Monoclinic PbSi3Ge4 from first principles

This crystal was derived from SnSi3Ge4 (Cm; itself made from SiGe by substitution) by replacing Sn by Pb.

VASP relaxed the cell in r2SCAN, with PBE PAW potentials (Si, Ge_d, Pb_d), a 500 eV cutoff, Gaussian smearing of 0.1 eV. A copy was also relaxed with PBE (GPAW) and the machine-learned potential PET-MAD-S 1.6.

Computing times, on virtual CPUs of a shared server
Method | k-points | One run
r2SCAN (VASP) | 10×6×10 | not given
r2SCAN (GPAW) | 10×6×10 | 21 min on 8 CPUs
PBE (GPAW) | 10×6×10 | 4.7 min on 8 CPUs
rSCAN (GPAW) | 10×6×10 | 9.9 min on 8 CPUs
PET-MAD-S 1.6 | n/a | under 1 s on 1 CPU
One run is the wall time to compute the 8-atom cell from scratch, at fixed geometry with those k-points, plus any analysis of its bands, orbitals and charges, which differs between methods.

data_PbSi3Ge4
_symmetry_space_group_name_H-M 'Cm'
_symmetry_Int_Tables_number 8
_cell_length_a 15.035
_cell_length_b 4.02
_cell_length_c 6.998
_cell_angle_alpha 90
_cell_angle_beta 117.36
_cell_angle_gamma 90
loop_
_atom_site_label
_atom_site_fract_x
_atom_site_fract_y
_atom_site_fract_z
Si1 0.0572 0 0.7232
Si2 0.5686 0 0.2346
Si3 0.3115 0 0.6493
Ge1 0.2365 0 0.8822
Ge2 0.0136 0 0.344
Ge3 0.7499 0 0.4368
Ge4 0.4979 0 0.835
Pb1 0.815 0 0.145

Si has 4 Ge at 2.37 to 2.49 Å.

Property | Method and value
Formation energy (eV/atom) | r2SCAN gives 0.156, PBE gives 0.165, PET-MAD-S 1.6 gives 0.146
Volume per atom (Å³) | r2SCAN gives 23.48, PBE gives 24.38, PET-MAD-S 1.6 gives 23.71
Bulk modulus (GPa) | PET-MAD-S 1.6 gives 66

It has no band gap in r2SCAN. The tight-binding model GFN1-xTB has no result, as it failed a test of convergence.

At 0 K, PET-MAD-S 1.6 finds no imaginary vibration in a supercell of 16 atoms. In r2SCAN it is unstable against its elements.